Relaxed structures: Zr2Zn

Films of Zr2Zn with (100) faces were cut to different thicknesses. Each has the bulk's composition, and bare surfaces. The in-plane lattice was held at the bulk's, and all atoms relaxed.

Zr2Zn (I4/mmm), relaxed in PBE (VASP):
{"group": "I4/mmm", "cell": {"a": 3.288, "c": 11.402}, "sites": [["Zn", "2a", 0, 0, 0], ["Zr", "4e", 0, 0, 0.3432]]}

The (100) surface of Zr2Zn (I4/mmm), 4.9 Å film, relaxed in PBE (VASP):
9
Lattice="11.4017 0 0 0 3.2877 0 0 0 16.2876" pbc="T T F"
Zn 5.701 1.644 6.394
Zr 1.942 1.644 6.676
Zr 9.46 1.644 6.676
Zn 0 0 8.144
Zr 4.018 0 8.144
Zr 7.384 0 8.144
Zr 1.942 1.644 9.611
Zr 9.46 1.644 9.611
Zn 5.701 1.644 9.894

The (100) surface of Zr2Zn (I4/mmm), 6.6 Å film, relaxed in PBE (VASP):
12
Lattice="11.4017 0 0 0 3.2877 0 0 0 17.9315" pbc="T T F"
Zn 5.701 1.644 6.492
Zr 1.529 1.644 6.656
Zr 9.873 1.644 6.656
Zr 3.745 0 7.936
Zr 7.657 0 7.936
Zn 0 0 8.493
Zn 5.701 1.644 9.439
Zr 1.956 1.644 9.996
Zr 9.446 1.644 9.996
Zr 4.172 0 11.276
Zr 7.229 0 11.276
Zn 0 0 11.44

The (100) surface of Zr2Zn (I4/mmm), 8.2 Å film, relaxed in PBE (VASP):
15
Lattice="11.4017 0 0 0 3.2877 0 0 0 19.5753" pbc="T T F"
Zn 5.701 1.644 6.329
Zr 1.808 1.644 6.662
Zr 9.593 1.644 6.662
Zr 3.977 0 8.002
Zr 7.425 0 8.002
Zn 0 0 8.258
Zr 1.897 1.644 9.788
Zn 5.701 1.644 9.788
Zr 9.504 1.644 9.788
Zn 0 0 11.317
Zr 3.977 0 11.573
Zr 7.425 0 11.573
Zr 1.808 1.644 12.913
Zr 9.593 1.644 12.913
Zn 5.701 1.644 13.246
